Relaxed structures: MgZn3SSe3

Biaxial strain was applied to MgZn3SSe3 in the (001) plane. Positive strain is tensile. Indices refer to the conventional cell of the ordered crystal (Pm). On the tetragonal axes of the simpler crystal in which Mg and Zn aren't told apart, (001) is of the type {001}. The atoms and the rest of the lattice relaxed, so that the only stress is the imposed one.

MgZn3SSe3 (Pm), relaxed in r2SCAN (VASP):
{"group": "Pm", "cell": {"a": 8.018, "b": 4.007, "c": 11.313, "beta": 90.05}, "sites": [["Mg", "1a", 0.4959, 0, 0.5069], ["Mg", "1b", 0.7542, 0.5, 0.7419], ["S", "1a", 0.2416, 0, 0.6296], ["S", "1a", 0.7562, 0, 0.6202], ["Se", "1a", 0.2502, 0, 0.126], ["Se", "1a", 0.7512, 0, 0.1239], ["Se", "1b", 0.0013, 0.5, 0.3796], ["Se", "1b", 0.0059, 0.5, 0.8768], ["Se", "1b", 0.4947, 0.5, 0.8725], ["Se", "1b", 0.4996, 0.5, 0.371], ["Zn", "1a", 0.0017, 0, 0.5068], ["Zn", "1a", 0.0024, 0, 0.0006], ["Zn", "1a", 0.4987, 0, 0.999], ["Zn", "1b", 0.2462, 0.5, 0.7446], ["Zn", "1b", 0.2472, 0.5, 0.2503], ["Zn", "1b", 0.7532, 0.5, 0.2503]]}

MgZn3SSe3 (Pm), -2% biaxial strain in the (001) plane, relaxed in r2SCAN (VASP):
{"group": "Pm", "cell": {"a": 7.859, "b": 3.927, "c": 11.581, "beta": 90.04}, "sites": [["Mg", "1a", 0.496, 0, 0.5067], ["Mg", "1b", 0.7534, 0.5, 0.7421], ["S", "1a", 0.2421, 0, 0.6299], ["S", "1a", 0.7566, 0, 0.6199], ["Se", "1a", 0.2496, 0, 0.1263], ["Se", "1a", 0.7508, 0, 0.1238], ["Se", "1b", 0.0015, 0.5, 0.379], ["Se", "1b", 0.0051, 0.5, 0.8768], ["Se", "1b", 0.4945, 0.5, 0.8732], ["Se", "1b", 0.5, 0.5, 0.3711], ["Zn", "1a", 0.0028, 0, 0.0005], ["Zn", "1a", 0.0032, 0, 0.506], ["Zn", "1a", 0.4972, 0, 0.9996], ["Zn", "1b", 0.2461, 0.5, 0.7451], ["Zn", "1b", 0.2483, 0.5, 0.2504], ["Zn", "1b", 0.7528, 0.5, 0.2498]]}

MgZn3SSe3 (Pm), -2% biaxial strain in the (001) plane, relaxed in LDA (VASP):
{"group": "Pm", "cell": {"a": 7.757, "b": 3.868, "c": 11.427, "beta": 90.09}, "sites": [["Mg", "1a", 0.4945, 0, 0.5067], ["Mg", "1b", 0.7534, 0.5, 0.7421], ["S", "1a", 0.2404, 0, 0.6311], ["S", "1a", 0.758, 0, 0.6183], ["Se", "1a", 0.2497, 0, 0.1262], ["Se", "1a", 0.7509, 0, 0.1237], ["Se", "1b", 0.0024, 0.5, 0.3788], ["Se", "1b", 0.0055, 0.5, 0.8779], ["Se", "1b", 0.4934, 0.5, 0.8737], ["Se", "1b", 0.5005, 0.5, 0.3692], ["Zn", "1a", 0.0026, 0, 0.0013], ["Zn", "1a", 0.0042, 0, 0.5057], ["Zn", "1a", 0.4972, 0, 0.9998], ["Zn", "1b", 0.2451, 0.5, 0.7457], ["Zn", "1b", 0.2478, 0.5, 0.25], ["Zn", "1b", 0.7544, 0.5, 0.2497]]}

MgZn3SSe3 (Pm), -1% biaxial strain in the (001) plane, relaxed in r2SCAN (VASP):
{"group": "Pm", "cell": {"a": 7.94, "b": 3.967, "c": 11.45, "beta": 90.05}, "sites": [["Mg", "1a", 0.4959, 0, 0.5068], ["Mg", "1b", 0.7538, 0.5, 0.742], ["S", "1a", 0.2418, 0, 0.6298], ["S", "1a", 0.7564, 0, 0.62], ["Se", "1a", 0.2499, 0, 0.1261], ["Se", "1a", 0.7512, 0, 0.124], ["Se", "1b", 0.0014, 0.5, 0.3792], ["Se", "1b", 0.0055, 0.5, 0.8767], ["Se", "1b", 0.4947, 0.5, 0.873], ["Se", "1b", 0.4996, 0.5, 0.371], ["Zn", "1a", 0.0023, 0, 0.5062], ["Zn", "1a", 0.0025, 0, 0.0005], ["Zn", "1a", 0.4984, 0, 0.9995], ["Zn", "1b", 0.2463, 0.5, 0.7449], ["Zn", "1b", 0.2475, 0.5, 0.2502], ["Zn", "1b", 0.7529, 0.5, 0.2502]]}

MgZn3SSe3 (Pm), -1% biaxial strain in the (001) plane, relaxed in LDA (VASP):
{"group": "Pm", "cell": {"a": 7.836, "b": 3.908, "c": 11.288, "beta": 90.08}, "sites": [["Mg", "1a", 0.4946, 0, 0.5074], ["Mg", "1b", 0.754, 0.5, 0.742], ["S", "1a", 0.2398, 0, 0.631], ["S", "1a", 0.7581, 0, 0.6184], ["Se", "1a", 0.25, 0, 0.1261], ["Se", "1a", 0.7507, 0, 0.1238], ["Se", "1b", 0.0023, 0.5, 0.3785], ["Se", "1b", 0.0061, 0.5, 0.878], ["Se", "1b", 0.4935, 0.5, 0.8733], ["Se", "1b", 0.5002, 0.5, 0.3698], ["Zn", "1a", 0.0023, 0, 0.0013], ["Zn", "1a", 0.0036, 0, 0.5056], ["Zn", "1a", 0.4976, 0, 0.9995], ["Zn", "1b", 0.2454, 0.5, 0.7454], ["Zn", "1b", 0.2483, 0.5, 0.25], ["Zn", "1b", 0.7535, 0.5, 0.25]]}

MgZn3SSe3 (Pm), +1% biaxial strain in the (001) plane, relaxed in r2SCAN (VASP):
{"group": "Pm", "cell": {"a": 8.1, "b": 4.047, "c": 11.163, "beta": 90.03}, "sites": [["Mg", "1a", 0.4966, 0, 0.5076], ["Mg", "1b", 0.7547, 0.5, 0.7421], ["S", "1a", 0.2413, 0, 0.629], ["S", "1a", 0.7567, 0, 0.6207], ["Se", "1a", 0.2504, 0, 0.1269], ["Se", "1a", 0.7503, 0, 0.123], ["Se", "1b", 0.0006, 0.5, 0.3794], ["Se", "1b", 0.0065, 0.5, 0.877], ["Se", "1b", 0.4938, 0.5, 0.8716], ["Se", "1b", 0.5005, 0.5, 0.3718], ["Zn", "1a", 0.0015, 0, 0.5069], ["Zn", "1a", 0.0033, 0, 0.0013], ["Zn", "1a", 0.4971, 0, 0.9981], ["Zn", "1b", 0.2456, 0.5, 0.7437], ["Zn", "1b", 0.2481, 0.5, 0.2517], ["Zn", "1b", 0.7528, 0.5, 0.2494]]}

MgZn3SSe3 (Pm), +1% biaxial strain in the (001) plane, relaxed in LDA (VASP):
{"group": "Pm", "cell": {"a": 7.994, "b": 3.987, "c": 11.0, "beta": 90.06}, "sites": [["Mg", "1a", 0.4954, 0, 0.5085], ["Mg", "1b", 0.7545, 0.5, 0.742], ["S", "1a", 0.2393, 0, 0.6305], ["S", "1a", 0.7587, 0, 0.6189], ["Se", "1a", 0.2501, 0, 0.1265], ["Se", "1a", 0.7503, 0, 0.1233], ["Se", "1b", 0.0018, 0.5, 0.3785], ["Se", "1b", 0.0069, 0.5, 0.8781], ["Se", "1b", 0.4928, 0.5, 0.8724], ["Se", "1b", 0.5003, 0.5, 0.3705], ["Zn", "1a", 0.0028, 0, 0.0014], ["Zn", "1a", 0.0032, 0, 0.5057], ["Zn", "1a", 0.4971, 0, 0.999], ["Zn", "1b", 0.245, 0.5, 0.7445], ["Zn", "1b", 0.2486, 0.5, 0.2505], ["Zn", "1b", 0.7531, 0.5, 0.2499]]}

MgZn3SSe3 (Pm), +2% biaxial strain in the (001) plane, relaxed in r2SCAN (VASP):
{"group": "Pm", "cell": {"a": 8.18, "b": 4.088, "c": 11.015, "beta": 90.01}, "sites": [["Mg", "1a", 0.4971, 0, 0.5086], ["Mg", "1b", 0.7548, 0.5, 0.7417], ["S", "1a", 0.2411, 0, 0.6289], ["S", "1a", 0.7577, 0, 0.6205], ["Se", "1a", 0.2504, 0, 0.1272], ["Se", "1a", 0.7499, 0, 0.1229], ["Se", "1b", 0.0006, 0.5, 0.3788], ["Se", "1b", 0.0064, 0.5, 0.8772], ["Se", "1b", 0.4935, 0.5, 0.8711], ["Se", "1b", 0.5004, 0.5, 0.3727], ["Zn", "1a", 0.0025, 0, 0.5061], ["Zn", "1a", 0.0035, 0, 0.0014], ["Zn", "1a", 0.4963, 0, 0.9981], ["Zn", "1b", 0.245, 0.5, 0.7437], ["Zn", "1b", 0.2491, 0.5, 0.2519], ["Zn", "1b", 0.7517, 0.5, 0.2494]]}

MgZn3SSe3 (Pm), +2% biaxial strain in the (001) plane, relaxed in LDA (VASP):
{"group": "Pm", "cell": {"a": 8.073, "b": 4.026, "c": 10.851, "beta": 90.05}, "sites": [["Mg", "1a", 0.4957, 0, 0.5093], ["Mg", "1b", 0.7551, 0.5, 0.7418], ["S", "1a", 0.2389, 0, 0.6302], ["S", "1a", 0.7591, 0, 0.619], ["Se", "1a", 0.2505, 0, 0.1268], ["Se", "1a", 0.7499, 0, 0.1229], ["Se", "1b", 0.0015, 0.5, 0.3783], ["Se", "1b", 0.0071, 0.5, 0.8784], ["Se", "1b", 0.4925, 0.5, 0.8715], ["Se", "1b", 0.5006, 0.5, 0.3711], ["Zn", "1a", 0.0031, 0, 0.5055], ["Zn", "1a", 0.0032, 0, 0.0019], ["Zn", "1a", 0.4966, 0, 0.9982], ["Zn", "1b", 0.2445, 0.5, 0.7442], ["Zn", "1b", 0.2489, 0.5, 0.2511], ["Zn", "1b", 0.7529, 0.5, 0.2496]]}

MgZn3SSe3 (Pm), +2% biaxial strain in the (001) plane, other dimensions held, relaxed in r2SCAN (VASP):
{"group": "Pm", "cell": {"a": 8.18, "b": 4.088, "c": 11.312, "beta": 90.08}, "sites": [["Mg", "1a", 0.4967, 0, 0.5073], ["Mg", "1b", 0.7544, 0.5, 0.7415], ["S", "1a", 0.2416, 0, 0.6294], ["S", "1a", 0.7573, 0, 0.6201], ["Se", "1a", 0.25, 0, 0.1265], ["Se", "1a", 0.7501, 0, 0.1234], ["Se", "1b", 0.0014, 0.5, 0.379], ["Se", "1b", 0.0057, 0.5, 0.8772], ["Se", "1b", 0.4939, 0.5, 0.8719], ["Se", "1b", 0.5002, 0.5, 0.3717], ["Zn", "1a", 0.0029, 0, 0.0013], ["Zn", "1a", 0.0029, 0, 0.5065], ["Zn", "1a", 0.4966, 0, 0.9983], ["Zn", "1b", 0.245, 0.5, 0.745], ["Zn", "1b", 0.2489, 0.5, 0.251], ["Zn", "1b", 0.7524, 0.5, 0.2498]]}

MgZn3SSe3 (Pm), +2% biaxial strain in the (001) plane, other dimensions held, relaxed in LDA (VASP):
{"group": "Pm", "cell": {"a": 8.073, "b": 4.026, "c": 11.146, "beta": 90.07}, "sites": [["Mg", "1a", 0.4958, 0, 0.5075], ["Mg", "1b", 0.7545, 0.5, 0.742], ["S", "1a", 0.2398, 0, 0.6305], ["S", "1a", 0.7588, 0, 0.6189], ["Se", "1a", 0.2498, 0, 0.1265], ["Se", "1a", 0.7507, 0, 0.1232], ["Se", "1b", 0.0018, 0.5, 0.3787], ["Se", "1b", 0.007, 0.5, 0.8781], ["Se", "1b", 0.4925, 0.5, 0.8729], ["Se", "1b", 0.5002, 0.5, 0.3697], ["Zn", "1a", 0.0031, 0, 0.0013], ["Zn", "1a", 0.0034, 0, 0.5061], ["Zn", "1a", 0.4967, 0, 0.9993], ["Zn", "1b", 0.2449, 0.5, 0.7451], ["Zn", "1b", 0.2481, 0.5, 0.2504], ["Zn", "1b", 0.7533, 0.5, 0.2497]]}
